Hexagonal WNbAlN3 from first principles

WNbAlN3 was derived from TaNbVN3 (P-6; itself made from TaN by substitution) by replacing V by Al, then replacing Ta by W, then rearranging the Nb and W atoms into a pattern of space group P-62m.

Method
Structure relaxed by PBE in the program VASP. Relaxed separately: the machine-learned potential PET-OMAD-S.

Computing times, on virtual CPUs of a shared server
Method | k-points | One run
PBE (VASP) | 7×7×6 | 2.8 min on 2 CPUs
r2SCAN+rVV10 (VASP) | 7×7×6 | 6.5 min on 4 CPUs
PET-OMAD-S | n/a | under 1 s on 1 CPU
One run is the wall time to compute the 12-atom cell from scratch, at fixed geometry with those k-points, plus any analysis of its bands, orbitals and charges, which differs between methods.

The density of states is a broadened average over interpolated bands, and can be 20% or more from the value at the Fermi level itself.

Structure
data_WNbAlN3
_symmetry_space_group_name_H-M 'P-62m'
_symmetry_Int_Tables_number 189
_cell_length_a 5.057
_cell_length_b 5.057
_cell_length_c 5.891
_cell_angle_alpha 90
_cell_angle_beta 90
_cell_angle_gamma 120
loop_
_atom_site_label
_atom_site_fract_x
_atom_site_fract_y
_atom_site_fract_z
N1 0 0.3624 0.2631
Al1 0 0 0.2248
Nb1 0.3333 0.6667 0
W1 0.3333 0.6667 0.5

Properties
Property | Method and value
Formation energy (eV/atom) | PBE gives −0.649, PET-OMAD-S gives −0.885
Volume per atom (Å³) | PBE gives 10.87, PET-OMAD-S gives 10.62
Bulk modulus (GPa) | PET-OMAD-S gives 289
Density of states within 0.4 eV of E_F (states/eV per atom) | PBE gives 0.29

It has no band gap in PBE, and the states at the Fermi level are mainly W d and Nb d.

Stability
At 0 K, PET-OMAD-S finds no imaginary vibration in a supercell of 48 atoms.